Relaxed structures: Sc6TaO12

Films of Sc6TaO12 were cut with (11-20) or (10-11) faces. Each has the bulk's composition, and bare surfaces. Indices refer to the conventional cell of the ordered crystal (R-3). The in-plane lattice was held at the bulk's, and all atoms relaxed.

Sc6TaO12 (R-3), relaxed in r2SCAN:
{"group": "R-3", "cell": {"a": 9.285, "c": 8.726}, "sites": [["O", "18f", 0.0255, 0.8328, 0.88], ["O", "18f", 0.0258, 0.8112, 0.394], ["Sc", "18f", 0.035, 0.7836, 0.642], ["Ta", "3a", 0, 0, 0]]}

Sc6TaO12 (R-3), relaxed in PBEsol:
{"group": "R-3", "cell": {"a": 9.239, "c": 8.688}, "sites": [["O", "18f", 0.0264, 0.8117, 0.3942], ["O", "18f", 0.0266, 0.8326, 0.8797], ["Sc", "18f", 0.0354, 0.7832, 0.6414], ["Ta", "3a", 0, 0, 0]]}

Sc6TaO12 (R-3), relaxed in r2SCAN+rVV10:
{"group": "R-3", "cell": {"a": 9.258, "c": 8.705}, "sites": [["O", "18f", 0.0264, 0.8117, 0.394], ["O", "18f", 0.0272, 0.8333, 0.8803], ["Sc", "18f", 0.0361, 0.7838, 0.6424], ["Ta", "3a", 0, 0, 0]]}

The (11-20) surface of Sc6TaO12 (R-3), 9.2 Å film, relaxed in r2SCAN:
38
Lattice="6.0992 -0.0015 0 -1.9358 7.6704 0 0 0 21.9537" pbc="T T F"
Sc 3.696 0.895 6.82
O 4.768 2.639 6.81
O 0.942 6.737 6.804
O 1.982 1.472 7.485
O 4.301 5.404 7.491
Sc -0.9 7.29 7.639
O 5.095 0.081 7.951
Sc 2.254 5.637 7.973
Ta 5.019 3.738 8.24
O 0.706 4.307 8.197
O 3.204 3.702 9.16
Sc 1.775 2.161 9.435
O 1.101 0.134 9.543
O -0.391 2.511 9.732
O 2.081 6.236 9.86
Sc 5.198 0.38 10.108
O -1.095 5.252 10.546
O 3.33 0.971 10.56
Sc 0.333 6.848 10.94
Sc 2.862 4.657 11.014
O 1.801 2.863 11.393
O 4.291 6.253 11.407
Sc -0.067 3.454 11.845
O 1.115 5.268 12.094
O 5.522 1.323 12.222
O 4.03 3.7 12.41
Sc 3.356 1.673 12.519
O 1.928 0.132 12.794
Ta 0.113 0.095 13.714
O 2.489 7.197 13.756
O 0.037 3.753 14.003
Sc 0.942 5.867 13.98
Sc 4.095 4.214 14.315
O 3.149 2.362 14.469
O -1.106 6.1 14.462
O 0.364 1.195 15.144
Sc 1.435 2.938 15.134
O 2.254 4.767 15.15

The (11-20) surface of Sc6TaO12 (R-3), 9.2 Å film, relaxed in PBEsol:
38
Lattice="6.0699 0.0001 0 -1.9245 7.6356 0 0 0 21.9537" pbc="T T F"
Sc 3.677 0.889 6.837
O 4.755 2.618 6.809
O 0.939 6.705 6.816
O 1.969 1.464 7.501
O 4.276 5.381 7.486
Sc -0.89 7.254 7.657
O 5.069 0.079 7.97
Sc 2.251 5.622 7.987
Ta 4.995 3.72 8.243
O 0.706 4.3 8.202
O 3.183 3.688 9.164
Sc 1.766 2.145 9.446
O 1.096 0.13 9.55
O -0.384 2.498 9.74
O 2.076 6.215 9.87
Sc 5.174 0.376 10.118
O -1.092 5.228 10.549
O 3.309 0.971 10.557
Sc 0.336 6.818 10.945
Sc 2.847 4.635 11.008
O 1.799 2.847 11.397
O 4.275 6.225 11.405
Sc -0.067 3.442 11.836
O 1.107 5.238 12.083
O 5.491 1.32 12.214
O 4.012 3.688 12.403
Sc 3.342 1.673 12.508
O 1.925 0.13 12.789
Ta 0.113 0.098 13.71
O 2.477 7.154 13.752
O 0.039 3.739 13.984
Sc 0.932 5.832 13.967
Sc 4.074 4.199 14.297
O 3.139 2.354 14.453
O -1.093 6.073 14.468
O 0.352 1.2 15.144
Sc 1.431 2.929 15.117
O 2.244 4.749 15.137

The (11-20) surface of Sc6TaO12 (R-3), 9.2 Å film, relaxed in r2SCAN+rVV10:
38
Lattice="6.0816 -0.0002 0 -1.9287 7.6499 0 0 0 21.9537" pbc="T T F"
Sc 3.687 0.892 6.821
O 4.766 2.628 6.815
O 0.941 6.712 6.81
O 1.974 1.474 7.484
O 4.297 5.388 7.493
Sc -0.895 7.272 7.642
O 5.079 0.08 7.958
Sc 2.255 5.619 7.981
Ta 5.008 3.725 8.248
O 0.718 4.284 8.225
O 3.199 3.693 9.163
Sc 1.767 2.162 9.434
O 1.101 0.134 9.543
O -0.394 2.499 9.74
O 2.079 6.221 9.864
Sc 5.186 0.379 10.115
O -1.092 5.236 10.544
O 3.32 0.972 10.56
Sc 0.336 6.83 10.937
Sc 2.853 4.644 11.017
O 1.797 2.853 11.394
O 4.281 6.239 11.41
Sc -0.069 3.446 11.839
O 1.11 5.253 12.09
O 5.511 1.326 12.214
O 4.016 3.691 12.41
Sc 3.35 1.663 12.52
O 1.918 0.132 12.791
Ta 0.109 0.099 13.705
O 2.47 7.191 13.729
O 0.038 3.745 13.995
Sc 0.934 5.855 13.973
Sc 4.084 4.203 14.312
O 3.143 2.351 14.469
O -1.108 6.086 14.461
O 0.351 1.197 15.139
Sc 1.43 2.932 15.132
O 2.248 4.763 15.143

The (10-11) surface of Sc6TaO12 (R-3), 11.8 Å film, relaxed in r2SCAN:
38
Lattice="6.0992 -0.0009 0 -0.9679 6.022 0 0 0 23.8349" pbc="T T F"
O 0.924 4.456 6.468
O 3.338 5.759 6.557
Sc 5.223 5.06 6.894
O 0.309 1.147 7.153
Sc 4.426 1.538 7.508
O 4.061 3.489 7.687
Sc 2.219 4.64 7.972
O 2.85 0.72 8.49
O -0.344 5.246 8.85
Ta 1.036 1.179 9.012
O 1.352 3.076 9.171
O 5.185 1.597 9.464
Sc 4.821 3.7 9.85
O 3.114 4.835 9.964
O 1.627 0.955 10.849
Sc 3.783 0.639 10.879
Sc 1.903 3.542 11.234
O 3.748 2.689 11.441
O -0.121 4.102 11.461
O 5.252 0.713 12.394
O 2.054 5.323 12.374
Sc 0.03 5.884 12.601
O 1.273 2.448 12.986
Sc 5.217 2.763 12.956
O 4.917 4.59 13.871
Sc 3.211 5.724 13.985
O 3.814 1.805 14.371
O 1.548 0.328 14.664
Ta 1.865 2.225 14.823
O 2.276 4.179 14.985
O 0.05 2.683 15.345
Sc -0.286 4.785 15.863
O 3.971 5.936 16.148
Sc 4.574 1.864 16.327
O 2.591 2.256 16.682
Sc 2.809 4.364 16.941
O 4.694 3.666 17.277
O 1.008 4.97 17.367

The (10-11) surface of Sc6TaO12 (R-3), 11.8 Å film, relaxed in PBEsol:
38
Lattice="6.0699 0.0001 0 -0.9622 5.9931 0 0 0 23.8349" pbc="T T F"
O 0.919 4.437 6.492
O 3.325 5.737 6.577
Sc 5.203 5.04 6.923
O 0.319 1.145 7.167
Sc 4.416 1.533 7.526
O 4.042 3.477 7.707
Sc 2.215 4.628 7.98
O 2.853 0.717 8.513
O -0.344 5.222 8.874
Ta 1.034 1.178 9.023
O 1.342 3.076 9.184
O 5.158 1.591 9.476
Sc 4.796 3.677 9.859
O 3.102 4.81 9.974
Sc 3.759 0.637 10.883
O 1.623 0.959 10.865
Sc 1.893 3.527 11.227
O 3.734 2.679 11.445
O -0.121 4.086 11.467
O 5.223 0.709 12.39
O 2.046 5.295 12.367
Sc 0.032 5.854 12.607
O 1.264 2.429 12.97
Sc 5.198 2.751 12.952
O 4.893 4.571 13.861
Sc 3.199 5.703 13.976
O 3.799 1.797 14.358
O 1.545 0.311 14.65
Ta 1.853 2.21 14.811
O 2.269 4.158 14.961
O 0.034 2.671 15.322
Sc -0.291 4.753 15.855
O 3.953 5.904 16.127
Sc 4.541 1.854 16.309
O 2.568 2.242 16.668
Sc 2.792 4.341 16.912
O 4.669 3.644 17.258
O 1.006 4.943 17.343

The (10-11) surface of Sc6TaO12 (R-3), 11.8 Å film, relaxed in r2SCAN+rVV10:
38
Lattice="6.0816 -0.0001 0 -0.9643 6.0047 0 0 0 23.8349" pbc="T T F"
O 0.917 4.425 6.473
O 3.32 5.742 6.562
Sc 5.205 5.046 6.899
O 0.313 1.146 7.157
Sc 4.412 1.534 7.508
O 4.045 3.481 7.698
Sc 2.205 4.629 7.982
O 2.847 0.722 8.505
O -0.334 5.229 8.853
Ta 1.03 1.176 9.018
O 1.335 3.074 9.179
O 5.168 1.587 9.469
Sc 4.812 3.686 9.852
O 3.107 4.818 9.966
Sc 3.771 0.637 10.877
O 1.622 0.959 10.855
Sc 1.896 3.527 11.234
O 3.74 2.682 11.443
O -0.122 4.094 11.463
O 5.235 0.712 12.392
O 2.05 5.304 12.372
Sc 0.032 5.871 12.601
O 1.271 2.435 12.98
Sc 5.203 2.757 12.958
O 4.903 4.58 13.869
Sc 3.198 5.713 13.983
O 3.806 1.807 14.366
O 1.557 0.32 14.656
Ta 1.862 2.218 14.817
O 2.262 4.17 14.982
O 0.045 2.672 15.33
Sc -0.277 4.77 15.853
O 3.965 5.917 16.137
Sc 4.562 1.859 16.327
O 2.58 2.248 16.678
Sc 2.804 4.353 16.936
O 4.69 3.657 17.273
O 1.011 4.974 17.362
